Relaxed structures: CdZn5O6

In CdZn5O6, one Zn atom in 15 (site 1 of 5) was replaced by Li, Al or Cu. All runs used one cell of 36 atoms, in which the atoms and the lattice relaxed.

Li substituting for Zn (site 1 of 5) in CdZn5O6 (P3m1), 1 in 15, relaxed in PBE (Quantum ESPRESSO):
{"group": "P31m", "cell": {"a": 5.737, "c": 16.303}, "sites": [["Cd", "1a", 0, 0, 0.4972], ["Cd", "2b", "1/3", "2/3", 0.4967], ["Li", "1a", 0, 0, 0.8376], ["O", "1a", 0, 0, 0.0369], ["O", "1a", 0, 0, 0.3602], ["O", "1a", 0, 0, 0.7165], ["O", "2b", "1/3", "2/3", 0.0371], ["O", "2b", "1/3", "2/3", 0.3599], ["O", "2b", "1/3", "2/3", 0.7164], ["O", "3c", 0, 0.3332, 0.1985], ["O", "3c", 0, 0.334, 0.5591], ["O", "3c", 0, 0.3395, 0.8756], ["Zn", "1a", 0, 0, 0.1588], ["Zn", "2b", "1/3", "2/3", 0.1588], ["Zn", "2b", "1/3", "2/3", 0.8405], ["Zn", "3c", 0, 0.328, 0.6812], ["Zn", "3c", 0, 0.3323, 0.9958], ["Zn", "3c", 0, 0.3331, 0.3205]]}

Al substituting for Zn (site 1 of 5) in CdZn5O6 (P3m1), 1 in 15, relaxed in PBE (Quantum ESPRESSO):
{"group": "P31m", "cell": {"a": 5.747, "c": 16.314}, "sites": [["Al", "1a", 0, 0, 0.8387], ["Cd", "1a", 0, 0, 0.4924], ["Cd", "2b", "1/3", "2/3", 0.4957], ["O", "1a", 0, 0, 0.038], ["O", "1a", 0, 0, 0.3551], ["O", "1a", 0, 0, 0.7289], ["O", "2b", "1/3", "2/3", 0.0329], ["O", "2b", "1/3", "2/3", 0.3576], ["O", "2b", "1/3", "2/3", 0.7201], ["O", "3c", 0, 0.3021, 0.8747], ["O", "3c", 0, 0.3296, 0.5596], ["O", "3c", 0, 0.3353, 0.1953], ["Zn", "1a", 0, 0, 0.1632], ["Zn", "2b", "1/3", "2/3", 0.1599], ["Zn", "2b", "1/3", "2/3", 0.8399], ["Zn", "3c", 0, 0.3298, 0.0024], ["Zn", "3c", 0, 0.3353, 0.3203], ["Zn", "3c", 0, 0.3353, 0.6776]]}

Cu substituting for Zn (site 1 of 5) in CdZn5O6 (P3m1), 1 in 15, spin-polarized, relaxed in PBE (Quantum ESPRESSO):
{"group": "P31m", "cell": {"a": 5.761, "c": 16.295}, "sites": [["Cd", "1a", 0, 0, 0.495], ["Cd", "2b", "1/3", "2/3", 0.4968], ["Cu", "1a", 0, 0, 0.8397], ["O", "1a", 0, 0, 0.0373], ["O", "1a", 0, 0, 0.3581], ["O", "1a", 0, 0, 0.719], ["O", "2b", "1/3", "2/3", 0.0368], ["O", "2b", "1/3", "2/3", 0.3592], ["O", "2b", "1/3", "2/3", 0.7166], ["O", "3c", 0, 0.3316, 0.5582], ["O", "3c", 0, 0.3337, 0.1978], ["O", "3c", 0, 0.3356, 0.8762], ["Zn", "1a", 0, 0, 0.1602], ["Zn", "2b", "1/3", "2/3", 0.1597], ["Zn", "2b", "1/3", "2/3", 0.839], ["Zn", "3c", 0, 0.3327, 0.999], ["Zn", "3c", 0, 0.3336, 0.6791], ["Zn", "3c", 0, 0.3341, 0.3206]]}
